Relaxed structures: CoNi3Si2

In CoNi3Si2, every Co atom was replaced by V, Ru, Pd or Ir. Each began in the structure of CoNi3Si2, and the atoms and the lattice relaxed within its symmetry.

CoNi3Si2 (P-6m2), unstable to distortion according to a learned potential, relaxed in PBEsol (VASP):
{"group": "P-6m2", "cell": {"a": 3.867, "c": 4.89}, "sites": [["Co", "1f", "2/3", "1/3", 0.5], ["Ni", "1c", "1/3", "2/3", 0], ["Ni", "2g", 0, 0, 0.249], ["Si", "1d", "1/3", "2/3", 0.5], ["Si", "1e", "2/3", "1/3", 0]]}

VNi3Si2 (P-6m2), unstable to distortion according to a learned potential, relaxed in PBEsol (VASP):
{"group": "P-6m2", "cell": {"a": 4.022, "c": 4.879}, "sites": [["Ni", "1c", "1/3", "2/3", 0], ["Ni", "2g", 0, 0, 0.2511], ["Si", "1d", "1/3", "2/3", 0.5], ["Si", "1e", "2/3", "1/3", 0], ["V", "1f", "2/3", "1/3", 0.5]]}

RuNi3Si2 (P-6m2), unstable to distortion according to a learned potential, relaxed in PBEsol (VASP):
{"group": "P-6m2", "cell": {"a": 3.99, "c": 4.969}, "sites": [["Ni", "1c", "1/3", "2/3", 0], ["Ni", "2g", 0, 0, 0.2423], ["Ru", "1f", "2/3", "1/3", 0.5], ["Si", "1d", "1/3", "2/3", 0.5], ["Si", "1e", "2/3", "1/3", 0]]}

PdNi3Si2 (P-6m2), unstable to distortion according to a learned potential, relaxed in PBEsol (VASP):
{"group": "P-6m2", "cell": {"a": 3.985, "c": 5.058}, "sites": [["Ni", "1c", "1/3", "2/3", 0], ["Ni", "2g", 0, 0, 0.2405], ["Pd", "1f", "2/3", "1/3", 0.5], ["Si", "1d", "1/3", "2/3", 0.5], ["Si", "1e", "2/3", "1/3", 0]]}

IrNi3Si2 (P-6m2), unstable to distortion according to a learned potential, relaxed in PBEsol (VASP):
{"group": "P-6m2", "cell": {"a": 3.987, "c": 5.076}, "sites": [["Ir", "1f", "2/3", "1/3", 0.5], ["Ni", "1c", "1/3", "2/3", 0], ["Ni", "2g", 0, 0, 0.2367], ["Si", "1d", "1/3", "2/3", 0.5], ["Si", "1e", "2/3", "1/3", 0]]}

PdNi3Si2 (P-6m2), held on the lattice of CoNi3Si2, relaxed in r2SCAN (VASP):
{"group": "P-6m2", "cell": {"a": 3.868, "c": 4.904}, "sites": [["Ni", "1c", "1/3", "2/3", 0], ["Ni", "2g", 0, 0, 0.2406], ["Pd", "1f", "2/3", "1/3", 0.5], ["Si", "1d", "1/3", "2/3", 0.5], ["Si", "1e", "2/3", "1/3", 0]]}

PdNi3Si2 (P-6m2), held on the lattice of CoNi3Si2, relaxed in PBEsol (VASP):
{"group": "P-6m2", "cell": {"a": 3.867, "c": 4.89}, "sites": [["Ni", "1c", "1/3", "2/3", 0], ["Ni", "2g", 0, 0, 0.2411], ["Pd", "1f", "2/3", "1/3", 0.5], ["Si", "1d", "1/3", "2/3", 0.5], ["Si", "1e", "2/3", "1/3", 0]]}
